Relaxed structures: Ge3Si5

In Ge3Si5, one Ge atom in 12 (site 3 of 3) was replaced by Ga or Sb. All runs used one cell of 32 atoms, in which the atoms and the lattice relaxed.

Ge3Si5 (R3m), relaxed in PBE (GPAW):
{"group": "R3m", "cell": {"a": 3.947, "c": 38.573}, "sites": [["Ge", "3a", 0, 0, 0.1886], ["Ge", "3a", 0, 0, 0.3734], ["Ge", "3a", 0, 0, 0.438], ["Si", "3a", 0, 0, 0.1257], ["Si", "3a", 0, 0, 0.6242], ["Si", "3a", 0, 0, 0.6856], ["Si", "3a", 0, 0, 0.8765], ["Si", "3a", 0, 0, 0.9379]]}

Ga substituting for Ge (site 3 of 3) in Ge3Si5 (R3m), 1 in 12, relaxed in PBE (GPAW):
{"group": "R3m", "cell": {"a": 7.885, "c": 38.732}, "sites": [["Ga", "3a", 0, 0, 0.126], ["Ge", "3a", 0, 0, 0.0625], ["Ge", "3a", 0, 0, 0.3115], ["Ge", "9b", 0.0007, 0.5004, 0.3114], ["Ge", "9b", 0.0021, 0.501, 0.1266], ["Ge", "9b", 0.1671, 0.3341, 0.3955], ["Si", "3a", 0, 0, 0.3743], ["Si", "3a", 0, 0, 0.5627], ["Si", "3a", 0, 0, 0.6234], ["Si", "3a", 0, 0, 0.8143], ["Si", "3a", 0, 0, 0.8756], ["Si", "9b", 0.0002, 0.5001, 0.6233], ["Si", "9b", 0.0011, 0.5005, 0.8148], ["Si", "9b", 0.1668, 0.3337, 0.8954], ["Si", "9b", 0.1676, 0.3352, 0.209], ["Si", "9b", 0.1677, 0.3353, 0.7073]]}

Sb substituting for Ge (site 3 of 3) in Ge3Si5 (R3m), 1 in 12, relaxed in PBE (GPAW):
{"group": "R3m", "cell": {"a": 7.931, "c": 38.681}, "sites": [["Ge", "3a", 0, 0, 0.6889], ["Ge", "3a", 0, 0, 0.9425], ["Ge", "9b", 0.0032, 0.5016, 0.8738], ["Ge", "9b", 0.1669, 0.3339, 0.0225], ["Ge", "9b", 0.1674, 0.3347, 0.2717], ["Sb", "3a", 0, 0, 0.8733], ["Si", "3a", 0, 0, 0.1237], ["Si", "3a", 0, 0, 0.1849], ["Si", "3a", 0, 0, 0.3765], ["Si", "3a", 0, 0, 0.4375], ["Si", "3a", 0, 0, 0.6262], ["Si", "9b", 0.0002, 0.5001, 0.3765], ["Si", "9b", 0.0008, 0.5004, 0.123], ["Si", "9b", 0.0203, 0.5102, 0.1838], ["Si", "9b", 0.1669, 0.3338, 0.7712], ["Si", "9b", 0.169, 0.3379, 0.9598]]}
